Relaxed structures: MnPt6Zn5

Films of MnPt6Zn5 with (010) faces were cut to different thicknesses. Each has the bulk's composition, and bare surfaces. Indices refer to the conventional cell of the ordered crystal (Cmmm). On the tetragonal axes of the simpler crystal in which Mn and Zn aren't told apart, (010) is of the type {110}. The in-plane lattice was held at the bulk's, and all atoms relaxed.

MnPt6Zn5 (Cmmm), spin-polarized, not the ground state, relaxed in r2SCAN:
{"group": "Cmmm", "cell": {"a": 4.034, "b": 12.111, "c": 7.01}, "sites": [["Mn", "2a", 0, 0, 0], ["Pt", "4l", 0, 0.5, 0.2534], ["Pt", "8n", 0, 0.1674, 0.2513], ["Zn", "2d", 0, 0, 0.5], ["Zn", "4i", 0, 0.3342, 0], ["Zn", "4j", 0, 0.3337, 0.5]]}

The (010) surface of MnPt6Zn5 (Cmmm), 6.0 Å film, spin-polarized, not the ground state, relaxed in PBEsol:
12
Lattice="6.9937 0 0 0 4.0026 0 0 0 17.0226" pbc="T T F"
Zn 0 0 6.443
Zn 3.497 0 6.41
Pt 1.773 2.001 6.616
Pt 5.22 2.001 6.616
Pt 1.727 0 8.511
Pt 5.267 0 8.511
Mn 0 2.001 8.511
Zn 3.497 2.001 8.511
Pt 1.773 2.001 10.407
Pt 5.22 2.001 10.407
Zn 0 0 10.579
Zn 3.497 0 10.612

The (010) surface of MnPt6Zn5 (Cmmm), 6.0 Å film, spin-polarized, not the ground state, relaxed in r2SCAN:
12
Lattice="7.0103 0 0 0 4.0342 0 0 0 17.0226" pbc="T T F"
Zn 0 0 6.436
Zn 3.505 0 6.389
Pt 1.79 2.017 6.593
Pt 5.22 2.017 6.593
Pt 1.755 0 8.511
Pt 5.255 0 8.511
Mn 0 2.017 8.511
Zn 3.505 2.017 8.511
Pt 1.79 2.017 10.429
Pt 5.22 2.017 10.429
Zn 0 0 10.587
Zn 3.505 0 10.634

The (010) surface of MnPt6Zn5 (Cmmm), 12.0 Å film, spin-polarized, not the ground state, relaxed in PBEsol:
24
Lattice="6.9937 0 0 0 4.0026 0 0 0 23.0465" pbc="T T F"
Zn 3.497 0 6.395
Zn 0 0 6.484
Pt 1.803 2.001 6.625
Pt 5.191 2.001 6.625
Pt 1.745 0 8.533
Pt 5.249 0 8.533
Mn 0 2.001 8.483
Zn 3.497 2.001 8.558
Zn 0 0 10.506
Zn 3.497 0 10.521
Pt 1.744 2.001 10.522
Pt 5.25 2.001 10.522
Pt 1.744 0 12.524
Pt 5.25 0 12.524
Zn 0 2.001 12.54
Zn 3.497 2.001 12.525
Zn 3.497 0 14.489
Pt 1.745 2.001 14.513
Pt 5.249 2.001 14.513
Mn 0 0 14.564
Pt 1.803 0 16.421
Pt 5.191 0 16.421
Zn 0 2.001 16.562
Zn 3.497 2.001 16.651

The (010) surface of MnPt6Zn5 (Cmmm), 12.0 Å film, spin-polarized, not the ground state, relaxed in r2SCAN:
24
Lattice="7.0103 0 0 0 4.0342 0 0 0 23.0465" pbc="T T F"
Zn 0 0 6.443
Zn 3.505 0 6.361
Pt 1.813 2.017 6.577
Pt 5.197 2.017 6.577
Pt 1.769 0 8.504
Pt 5.242 0 8.504
Mn 0 2.017 8.465
Zn 3.505 2.017 8.528
Zn 0 0 10.504
Zn 3.505 0 10.513
Pt 1.758 2.017 10.518
Pt 5.253 2.017 10.518
Pt 1.758 0 12.528
Pt 5.253 0 12.528
Zn 0 2.017 12.543
Zn 3.505 2.017 12.533
Zn 3.505 0 14.518
Pt 1.769 2.017 14.542
Pt 5.242 2.017 14.542
Mn 0 0 14.581
Pt 1.813 0 16.47
Pt 5.197 0 16.47
Zn 0 2.017 16.604
Zn 3.505 2.017 16.685

The (010) surface of MnPt6Zn5 (Cmmm), 18.1 Å film, spin-polarized, not the ground state, relaxed in PBEsol:
36
Lattice="6.9937 0 0 0 4.0026 0 0 0 29.0704" pbc="T T F"
Zn 3.497 0 6.41
Zn 0 0 6.494
Pt 1.803 2.001 6.634
Pt 5.191 2.001 6.634
Pt 1.744 0 8.541
Pt 5.25 0 8.541
Mn 0 2.001 8.494
Zn 3.497 2.001 8.57
Zn 0 0 10.518
Zn 3.497 0 10.528
Pt 1.739 2.001 10.535
Pt 5.255 2.001 10.535
Pt 1.751 0 12.531
Pt 5.243 0 12.531
Zn 3.497 2.001 12.535
Zn 0 2.001 12.559
Mn 0 0 14.535
Zn 3.497 0 14.535
Pt 1.762 2.001 14.535
Pt 5.232 2.001 14.535
Pt 1.751 0 16.54
Pt 5.243 0 16.54
Zn 0 2.001 16.512
Zn 3.497 2.001 16.535
Zn 3.497 0 18.542
Pt 1.739 2.001 18.536
Pt 5.255 2.001 18.536
Zn 0 0 18.552
Pt 1.744 0 20.529
Pt 5.25 0 20.529
Zn 3.497 2.001 20.5
Mn 0 2.001 20.576
Pt 1.803 2.001 22.436
Pt 5.191 2.001 22.436
Zn 0 0 22.577
Zn 3.497 0 22.661

The (010) surface of MnPt6Zn5 (Cmmm), 18.1 Å film, spin-polarized, not the ground state, relaxed in r2SCAN:
36
Lattice="7.0103 0 0 0 4.0342 0 0 0 29.0704" pbc="T T F"
Zn 3.505 0 6.344
Zn 0 0 6.426
Pt 1.814 2.017 6.558
Pt 5.196 2.017 6.558
Pt 1.769 0 8.485
Pt 5.242 0 8.485
Mn 0 2.017 8.45
Zn 3.505 2.017 8.515
Zn 0 0 10.489
Zn 3.505 0 10.496
Pt 1.755 2.017 10.504
Pt 5.256 2.017 10.504
Pt 1.763 0 12.507
Pt 5.248 0 12.507
Zn 0 2.017 12.534
Zn 3.505 2.017 12.52
Mn 0 0 14.535
Zn 3.505 0 14.535
Pt 1.78 2.017 14.535
Pt 5.23 2.017 14.535
Zn 0 2.017 16.536
Pt 1.763 0 16.564
Pt 5.248 0 16.564
Zn 3.505 2.017 16.55
Zn 0 0 18.581
Zn 3.505 0 18.574
Pt 1.755 2.017 18.566
Pt 5.256 2.017 18.566
Pt 1.769 0 20.585
Pt 5.242 0 20.585
Mn 0 2.017 20.62
Zn 3.505 2.017 20.556
Pt 1.814 2.017 22.512
Pt 5.196 2.017 22.512
Zn 0 0 22.645
Zn 3.505 0 22.726
